Relaxed structures: CuScSe2

In CuScSe2, every Cu atom was replaced by Li or Na. Each began in the structure of CuScSe2, and the atoms and the lattice relaxed within its symmetry.

CuScSe2 (P3m1), relaxed in r2SCAN (GPAW):
{"group": "P3m1", "cell": {"a": 3.921, "c": 6.311}, "sites": [["Cu", "1a", 0, 0, 0.0493], ["Sc", "1b", "1/3", "2/3", 0.4453], ["Se", "1a", 0, 0, 0.6702], ["Se", "1c", "2/3", "1/3", 0.1867]]}

CuScSe2 (P3m1), relaxed in HSEsol (VASP):
{"group": "P3m1", "cell": {"a": 3.88, "c": 6.285}, "sites": [["Cu", "1a", 0, 0, 0.0472], ["Sc", "1b", "1/3", "2/3", 0.445], ["Se", "1a", 0, 0, 0.6697], ["Se", "1c", "2/3", "1/3", 0.1895]]}

LiScSe2 (P3m1), relaxed in r2SCAN (GPAW):
{"group": "P3m1", "cell": {"a": 3.905, "c": 6.84}, "sites": [["Li", "1a", 0, 0, 0.0269], ["Sc", "1b", "1/3", "2/3", 0.4512], ["Se", "1a", 0, 0, 0.6592], ["Se", "1c", "2/3", "1/3", 0.2141]]}

LiScSe2 (P3m1), relaxed in HSEsol (VASP):
{"group": "P3m1", "cell": {"a": 3.857, "c": 6.779}, "sites": [["Li", "1a", 0, 0, 0.0272], ["Sc", "1b", "1/3", "2/3", 0.4507], ["Se", "1a", 0, 0, 0.6603], ["Se", "1c", "2/3", "1/3", 0.2134]]}

LiScSe2 (P3m1), relaxed in HSE06 (VASP):
{"group": "P3m1", "cell": {"a": 3.895, "c": 6.823}, "sites": [["Li", "1a", 0, 0, 0.0276], ["Sc", "1b", "1/3", "2/3", 0.451], ["Se", "1a", 0, 0, 0.6599], ["Se", "1c", "2/3", "1/3", 0.2131]]}

NaScSe2 (P3m1), unstable to distortion according to a learned potential, relaxed in PBEsol (VASP):
{"group": "P3m1", "cell": {"a": 3.918, "c": 7.496}, "sites": [["Na", "1a", 0, 0, 0.0126], ["Sc", "1b", "1/3", "2/3", 0.4528], ["Se", "1a", 0, 0, 0.6413], ["Se", "1c", "2/3", "1/3", 0.2448]]}

NaScSe2 (P3m1), unstable to distortion according to a learned potential, relaxed in r2SCAN (GPAW):
{"group": "P3m1", "cell": {"a": 3.963, "c": 7.496}, "sites": [["Na", "1a", 0, 0, 0.0139], ["Sc", "1b", "1/3", "2/3", 0.4531], ["Se", "1a", 0, 0, 0.6411], ["Se", "1c", "2/3", "1/3", 0.2434]]}

NaScSe2 (P3m1), unstable to distortion according to a learned potential, relaxed in HSEsol (VASP):
{"group": "P3m1", "cell": {"a": 3.919, "c": 7.47}, "sites": [["Na", "1a", 0, 0, 0.0126], ["Sc", "1b", "1/3", "2/3", 0.453], ["Se", "1a", 0, 0, 0.6412], ["Se", "1c", "2/3", "1/3", 0.2447]]}

NaScSe2 (P3m1), unstable to distortion according to a learned potential, relaxed in HSE06 (VASP):
{"group": "P3m1", "cell": {"a": 3.96, "c": 7.509}, "sites": [["Na", "1a", 0, 0, 0.0133], ["Sc", "1b", "1/3", "2/3", 0.4531], ["Se", "1a", 0, 0, 0.6409], ["Se", "1c", "2/3", "1/3", 0.2442]]}

NaScSe2 (P3m1), held on the lattice of CuScSe2, relaxed in PBEsol (VASP):
{"group": "P3m1", "cell": {"a": 3.888, "c": 6.208}, "sites": [["Na", "1a", 0, 0, 0.0326], ["Sc", "1b", "1/3", "2/3", 0.4513], ["Se", "1a", 0, 0, 0.6443], ["Se", "1c", "2/3", "1/3", 0.2233]]}

NaScSe2 (P3m1), held on the lattice of CuScSe2, relaxed in r2SCAN (GPAW):
{"group": "P3m1", "cell": {"a": 3.921, "c": 6.311}, "sites": [["Na", "1a", 0, 0, 0.0316], ["Sc", "1b", "1/3", "2/3", 0.4517], ["Se", "1a", 0, 0, 0.6452], ["Se", "1c", "2/3", "1/3", 0.223]]}

NaScSe2 (P3m1), held on the lattice of CuScSe2, relaxed in HSEsol (VASP):
{"group": "P3m1", "cell": {"a": 3.88, "c": 6.286}, "sites": [["Na", "1a", 0, 0, 0.0304], ["Sc", "1b", "1/3", "2/3", 0.4513], ["Se", "1a", 0, 0, 0.6456], ["Se", "1c", "2/3", "1/3", 0.2243]]}

NaScSe2 (P3m1), held on the lattice of CuScSe2, relaxed in HSE06 (VASP):
{"group": "P3m1", "cell": {"a": 3.918, "c": 6.389}, "sites": [["Na", "1a", 0, 0, 0.0293], ["Sc", "1b", "1/3", "2/3", 0.4515], ["Se", "1a", 0, 0, 0.6454], ["Se", "1c", "2/3", "1/3", 0.2252]]}
